Relaxed structures: NiSe2

One point defect at a time was put into a sheet of NiSe2: Se-on-Ni antisite; Se vacancy; Ni-on-Se antisite. The perfect cell has 36 atoms. Its lattice was held, and the atoms relaxed.

A sheet of NiSe2, relaxed in HSE06:
36
Lattice="-10.4261 6.0195 0 0 -12.039 0 0 0 15.4815" pbc="T T F"
Se -3.475 -8.026 6.493
Se 0 -8.026 6.493
Se -8.688 -5.016 6.493
Se -5.213 -5.016 6.493
Se -1.738 -5.016 6.493
Se -6.951 -2.006 6.493
Se -3.475 -2.006 6.493
Se 0 -2.007 6.493
Se -8.688 1.003 6.493
Se -5.213 1.003 6.493
Se -1.738 1.003 6.493
Se -6.951 4.013 6.493
Ni -1.738 -9.029 7.741
Ni -6.951 -6.019 7.741
Ni -3.475 -6.02 7.741
Ni 0 -6.02 7.741
Ni -8.688 -3.01 7.741
Ni -5.213 -3.01 7.741
Ni -1.738 -3.01 7.741
Ni -6.951 0 7.741
Ni -3.475 0 7.741
Ni 0 0 7.741
Ni -8.688 3.01 7.741
Ni -5.213 3.01 7.741
Se 0 -10.033 8.989
Se -5.213 -7.023 8.989
Se -1.738 -7.023 8.989
Se -6.951 -4.013 8.989
Se -3.475 -4.013 8.989
Se 0 -4.013 8.989
Se -8.688 -1.003 8.989
Se -5.213 -1.003 8.989
Se -1.738 -1.003 8.989
Se -6.951 2.006 8.989
Se -3.475 2.006 8.989
Se -8.688 5.016 8.989

A sheet of NiSe2, relaxed in r2SCAN:
36
Lattice="-10.4833 6.0526 0 0 -12.1051 0 0 0 15.4815" pbc="T T F"
Se -3.494 -8.07 6.489
Se 0 -8.07 6.489
Se -8.736 -5.044 6.489
Se -5.242 -5.044 6.489
Se -1.747 -5.044 6.489
Se -6.989 -2.018 6.489
Se -3.494 -2.018 6.489
Se 0 -2.018 6.489
Se -8.736 1.009 6.489
Se -5.242 1.009 6.489
Se -1.747 1.009 6.489
Se -6.989 4.035 6.489
Ni -1.747 -9.079 7.741
Ni -6.989 -6.053 7.741
Ni -3.494 -6.053 7.741
Ni 0 -6.053 7.741
Ni -8.736 -3.026 7.741
Ni -5.242 -3.026 7.741
Ni -1.747 -3.026 7.741
Ni -6.989 0 7.741
Ni -3.494 0 7.741
Ni 0 0 7.741
Ni -8.736 3.026 7.741
Ni -5.242 3.026 7.741
Se 0 -10.088 8.993
Se -5.242 -7.061 8.993
Se -1.747 -7.061 8.993
Se -6.989 -4.035 8.993
Se -3.494 -4.035 8.993
Se 0 -4.035 8.993
Se -8.736 -1.009 8.993
Se -5.242 -1.009 8.993
Se -1.747 -1.009 8.993
Se -6.989 2.018 8.993
Se -3.494 2.018 8.993
Se -8.736 5.044 8.993

A neutral Se-on-Ni antisite in a sheet of NiSe2, 36-atom cell, relaxed in HSE06:
36
Lattice="-10.4261 6.0195 0 0 -12.039 0 0 0 15.4815" pbc="T T F"
Se -8.547 -4.934 6.346
Se 0 -2.17 6.346
Se -1.879 1.085 6.346
Se -3.473 -8.029 6.495
Se 0 -8.027 6.489
Se -5.217 -5.017 6.495
Se -1.737 -5.013 6.495
Se -6.953 -2.009 6.495
Se -3.475 -2.006 6.489
Se -8.689 1.007 6.495
Se -5.209 1.002 6.495
Se -6.951 4.013 6.489
Ni -1.745 -9.016 7.741
Ni -6.936 -6.02 7.741
Ni -3.475 -6.02 7.741
Ni 0 -6.02 7.741
Ni -8.681 -2.997 7.741
Ni -5.213 -3.01 7.741
Ni -1.745 -3.023 7.741
Ni -6.951 0 7.741
Ni -3.491 0 7.741
Se 0 0 7.741
Ni -8.681 2.997 7.741
Ni -5.213 3.01 7.741
Se -5.217 -7.022 8.987
Se -1.737 -7.026 8.987
Se -6.951 -4.013 8.993
Se -3.473 -4.01 8.987
Se 0 -4.012 8.993
Se -8.689 -1.007 8.987
Se -5.209 -1.002 8.987
Se -6.953 2.009 8.987
Se -3.475 2.006 8.993
Se 0 -9.869 9.136
Se -1.879 -1.085 9.136
Se -8.547 4.934 9.136

A neutral Se-on-Ni antisite in a sheet of NiSe2, 36-atom cell, relaxed in PBEsol:
36
Lattice="-10.446 6.031 0 0 -12.062 0 0 0 15.4815" pbc="T T F"
Se -8.55 -4.936 6.357
Se 0 -2.19 6.357
Se -1.896 1.095 6.357
Se -3.478 -8.048 6.515
Se 0 -8.043 6.507
Se -5.23 -5.026 6.515
Se -1.737 -5.02 6.515
Se -6.968 -2.017 6.515
Se -3.48 -2.009 6.507
Se -8.709 1.011 6.515
Se -5.216 1.005 6.515
Se -6.966 4.022 6.507
Ni -1.746 -9.037 7.741
Ni -6.953 -6.031 7.741
Ni -3.482 -6.031 7.741
Ni 0 -6.031 7.741
Ni -8.7 -3.006 7.741
Ni -5.223 -3.016 7.741
Ni -1.746 -3.025 7.741
Ni -6.964 0 7.741
Ni -3.493 0 7.741
Se 0 0 7.741
Ni -8.7 3.006 7.741
Ni -5.223 3.016 7.741
Se -5.23 -7.036 8.966
Se -1.737 -7.042 8.966
Se -6.966 -4.022 8.974
Se -3.478 -4.014 8.966
Se 0 -4.019 8.974
Se -8.709 -1.011 8.966
Se -5.216 -1.005 8.966
Se -6.968 2.017 8.966
Se -3.48 2.009 8.974
Se 0 -9.872 9.125
Se -1.896 -1.095 9.125
Se -8.55 4.936 9.125

A neutral Se-on-Ni antisite in a sheet of NiSe2, 36-atom cell, relaxed in r2SCAN:
36
Lattice="-10.4833 6.0526 0 0 -12.1051 0 0 0 15.4815" pbc="T T F"
Se -8.59 -4.959 6.34
Se 0 -2.187 6.34
Se -1.894 1.093 6.34
Se -3.493 -8.072 6.489
Se 0 -8.071 6.483
Se -5.244 -5.044 6.489
Se -1.746 -5.042 6.489
Se -6.99 -2.019 6.489
Se -3.494 -2.017 6.483
Se -8.737 1.01 6.489
Se -5.24 1.009 6.489
Se -6.989 4.035 6.483
Ni -1.756 -9.064 7.741
Ni -6.972 -6.053 7.741
Ni -3.494 -6.053 7.741
Ni 0 -6.053 7.741
Ni -8.727 -3.011 7.741
Ni -5.242 -3.026 7.741
Ni -1.756 -3.041 7.741
Ni -6.989 0 7.741
Ni -3.512 0 7.741
Se 0 0 7.741
Ni -8.727 3.011 7.741
Ni -5.242 3.026 7.741
Se -5.244 -7.061 8.992
Se -1.746 -7.063 8.992
Se -6.989 -4.035 8.998
Se -3.493 -4.033 8.992
Se 0 -4.034 8.998
Se -8.737 -1.01 8.992
Se -5.24 -1.009 8.992
Se -6.99 2.019 8.992
Se -3.494 2.017 8.998
Se 0 -9.918 9.141
Se -1.894 -1.093 9.141
Se -8.59 4.959 9.141

A neutral Se vacancy in a sheet of NiSe2, 36-atom cell, relaxed in HSE06:
35
Lattice="-10.4261 6.0195 0 0 -12.039 0 0 0 15.4815" pbc="T T F"
Se -1.667 -11.039 6.49
Se -6.983 -7.963 6.49
Se -3.473 -8.028 6.466
Se -5.284 -5.02 6.49
Se -1.738 -5.016 6.487
Se -10.388 -2.066 6.49
Se -6.989 -2.066 6.49
Se -3.478 -2.008 6.466
Se -8.688 1.006 6.466
Se -5.213 1.003 6.487
Se -10.394 4.076 6.49
Ni -5.217 -9.015 7.726
Ni -1.725 -9.037 7.737
Ni -3.49 -6.023 7.726
Ni -5.226 -3.017 7.737
Ni -1.734 -2.995 7.726
Ni -10.416 -0.011 7.726
Ni -6.961 -0.011 7.726
Ni -3.461 -0.004 7.726
Ni -8.688 3.025 7.737
Ni -6.929 -6.032 7.804
Ni -8.688 -2.984 7.804
Ni -0.022 -0.013 7.804
Se -3.481 -10.022 8.971
Se -5.153 -7.058 9.033
Se -8.688 -7 8.995
Se -1.749 -7.023 8.971
Se -10.406 -4.024 8.995
Se -6.97 -4.024 8.995
Se -3.47 -4.003 8.971
Se -5.201 -1.004 8.971
Se -1.798 -1.038 9.033
Se -8.688 -0.934 9.033
Se -10.42 1.997 8.971
Se -6.957 1.997 8.971

A neutral Se vacancy in a sheet of NiSe2, 36-atom cell, relaxed in PBEsol:
35
Lattice="-10.446 6.031 0 0 -12.062 0 0 0 15.4815" pbc="T T F"
Se -1.679 -11.064 6.516
Se -6.989 -7.984 6.516
Se -3.48 -8.042 6.486
Se -5.285 -5.033 6.516
Se -1.741 -5.026 6.516
Se -10.409 -2.061 6.516
Se -7.001 -2.061 6.516
Se -3.484 -2.011 6.486
Se -8.705 1.007 6.486
Se -5.223 1.005 6.516
Se -10.421 4.078 6.516
Ni -5.227 -9.028 7.73
Ni -1.735 -9.05 7.735
Ni -3.5 -6.036 7.73
Ni -5.229 -3.019 7.735
Ni -1.737 -2.997 7.73
Ni -10.432 -0.013 7.73
Ni -6.978 -0.013 7.73
Ni -3.464 -0.005 7.73
Ni -8.705 3.022 7.735
Ni -6.935 -6.048 7.802
Ni -8.705 -2.982 7.802
Ni -0.029 -0.017 7.802
Se -3.483 -10.041 8.951
Se -5.164 -7.07 9.015
Se -8.705 -6.999 8.956
Se -1.751 -7.041 8.951
Se -10.414 -4.039 8.956
Se -6.996 -4.039 8.956
Se -3.481 -4.01 8.951
Se -5.213 -1.01 8.951
Se -1.8 -1.039 9.015
Se -8.705 -0.937 9.015
Se -10.437 2.004 8.951
Se -6.973 2.004 8.951

A neutral Se vacancy in a sheet of NiSe2, 36-atom cell, relaxed in r2SCAN:
35
Lattice="-10.4833 6.0526 0 0 -12.1051 0 0 0 15.4815" pbc="T T F"
Se -1.684 -11.104 6.487
Se -3.492 -8.072 6.462
Se -7.014 -8.011 6.487
Se -5.305 -5.052 6.487
Se -1.747 -5.044 6.488
Se -10.445 -2.069 6.487
Se -7.027 -2.069 6.487
Se -3.497 -2.019 6.462
Se -8.736 1.012 6.462
Se -5.242 1.009 6.488
Se -10.458 4.094 6.487
Ni -5.242 -9.063 7.731
Ni -1.737 -9.085 7.733
Ni -3.509 -6.06 7.731
Ni -5.252 -3.032 7.733
Ni -1.746 -3.01 7.731
Ni -10.47 -0.009 7.731
Ni -7.003 -0.009 7.731
Ni -3.48 -0.007 7.731
Ni -8.736 3.039 7.733
Ni -6.95 -6.075 7.804
Ni -8.736 -2.981 7.804
Ni -0.039 -0.023 7.804
Se -3.492 -10.08 8.976
Se -5.181 -7.096 9.044
Se -1.753 -7.067 8.976
Se -8.736 -7.024 8.979
Se -10.451 -4.054 8.979
Se -7.021 -4.054 8.979
Se -3.496 -4.028 8.976
Se -5.236 -1.014 8.976
Se -1.808 -1.044 9.044
Se -8.736 -0.939 9.044
Se -10.476 2.015 8.976
Se -6.996 2.015 8.976

A neutral Ni-on-Se antisite in a sheet of NiSe2, 36-atom cell, relaxed in HSE06:
36
Lattice="-10.4261 6.0195 0 0 -12.039 0 0 0 15.4815" pbc="T T F"
Se -3.381 -8.08 6.346
Se -1.738 -5.016 6.338
Se -3.57 -2.061 6.346
Se -5.213 1.003 6.338
Se -8.688 1.112 6.346
Se -6.888 -7.935 6.464
Se -5.26 -5.116 6.464
Se -10.316 -1.997 6.464
Se -7.061 -1.997 6.464
Se -0.063 -1.916 6.464
Se -1.69 0.903 6.464
Ni -5.138 -9.041 7.623
Ni -3.428 -6.078 7.623
Ni -1.812 -3.022 7.623
Ni -3.523 -0.059 7.623
Ni -10.399 0.071 7.623
Ni -6.978 0.071 7.623
Ni -1.666 -9.071 7.657
Ni -5.285 -3.051 7.657
Ni -8.688 3.093 7.657
Ni -6.695 -6.167 7.943
Ni -8.688 -2.715 7.943
Ni -0.256 -0.148 7.943
Ni -8.688 -5.016 8.014
Se -1.669 -7.022 8.856
Se -3.509 -4.072 8.856
Se -0.034 -3.954 8.856
Se -5.281 -1.003 8.856
Se -3.441 1.947 8.856
Se -6.916 2.065 8.856
Se -0.006 -10.029 9.081
Se -4.905 -7.201 9.08
Se -6.945 -4.01 9.081
Se -2.046 -1.181 9.08
Se -8.688 -0.647 9.08
Se -8.688 5.009 9.081

A neutral Ni-on-Se antisite in a sheet of NiSe2, 36-atom cell, relaxed in PBEsol:
36
Lattice="-10.446 6.031 0 0 -12.062 0 0 0 15.4815" pbc="T T F"
Se -3.417 -8.079 6.349
Se -3.547 -2.048 6.349
Se -8.705 1.08 6.349
Se -1.741 -5.026 6.367
Se -5.223 1.005 6.367
Se -6.904 -7.972 6.489
Se -5.253 -5.113 6.489
Se -10.355 -1.993 6.489
Se -7.055 -1.993 6.489
Se -0.06 -1.941 6.489
Se -1.711 0.918 6.489
Ni -5.154 -9.056 7.627
Ni -1.69 -9.076 7.641
Ni -3.439 -6.086 7.627
Ni -5.274 -3.045 7.641
Ni -1.81 -3.025 7.627
Ni -3.525 -0.055 7.627
Ni -10.42 0.065 7.627
Ni -6.99 0.065 7.627
Ni -8.705 3.074 7.641
Ni -6.684 -6.192 7.956
Ni -8.705 -2.693 7.956
Ni -0.28 -0.161 7.956
Ni -8.705 -5.026 8.06
Se -1.687 -7.045 8.846
Se -3.517 -4.063 8.846
Se -0.019 -3.969 8.846
Se -5.277 -1.014 8.846
Se -3.447 1.968 8.846
Se -6.945 2.062 8.846
Se -0.017 -10.042 9.02
Se -6.947 -4.011 9.02
Se -8.705 5.006 9.02
Se -4.919 -7.212 9.069
Se -2.045 -1.181 9.069
Se -8.705 -0.654 9.069

A neutral Ni-on-Se antisite in a sheet of NiSe2, 36-atom cell, relaxed in r2SCAN:
36
Lattice="-10.4833 6.0526 0 0 -12.1051 0 0 0 15.4815" pbc="T T F"
Se -3.431 -8.107 6.347
Se -3.558 -2.054 6.347
Se -8.736 1.082 6.347
Se -1.747 -5.044 6.354
Se -5.242 1.009 6.354
Se -6.942 -8.001 6.457
Se -5.278 -5.12 6.457
Se -10.4 -2.011 6.457
Se -7.073 -2.011 6.457
Se -0.047 -1.948 6.457
Se -1.711 0.933 6.457
Ni -5.18 -9.088 7.636
Ni -3.456 -6.101 7.636
Ni -1.809 -3.036 7.636
Ni -3.533 -0.048 7.636
Ni -10.461 0.058 7.636
Ni -7.012 0.058 7.636
Ni -1.697 -9.108 7.656
Ni -5.292 -3.055 7.656
Ni -8.736 3.084 7.656
Ni -6.734 -6.2 7.911
Ni -8.736 -2.732 7.911
Ni -0.255 -0.147 7.911
Ni -8.736 -5.044 8.011
Se -1.693 -7.064 8.879
Se -3.524 -4.08 8.879
Se -0.024 -3.987 8.879
Se -5.295 -1.012 8.879
Se -3.465 1.973 8.879
Se -6.965 2.066 8.879
Se -0.005 -10.085 9.049
Se -6.984 -4.032 9.049
Se -8.736 5.038 9.049
Se -4.976 -7.215 9.076
Se -2.013 -1.162 9.076
Se -8.736 -0.702 9.076
